Relaxed structures: NaNbO2

In NaNbO2, every O atom was replaced by S or Se. Each began in the structure of NaNbO2, and the atoms and the lattice relaxed within its symmetry.

NaNbS2 (P63/mmc), relaxed in PBEsol (VASP):
{"group": "P6_3/mmc", "cell": {"a": 3.38, "c": 14.069}, "sites": [["Na", "2a", 0, 0, 0], ["Nb", "2d", "1/3", "2/3", 0.75], ["S", "4f", "1/3", "2/3", 0.1405]]}

NaNbSe2 (P63/mmc), relaxed in PBEsol (VASP):
{"group": "P6_3/mmc", "cell": {"a": 3.518, "c": 14.895}, "sites": [["Na", "2a", 0, 0, 0], ["Nb", "2d", "1/3", "2/3", 0.75], ["Se", "4f", "1/3", "2/3", 0.1403]]}
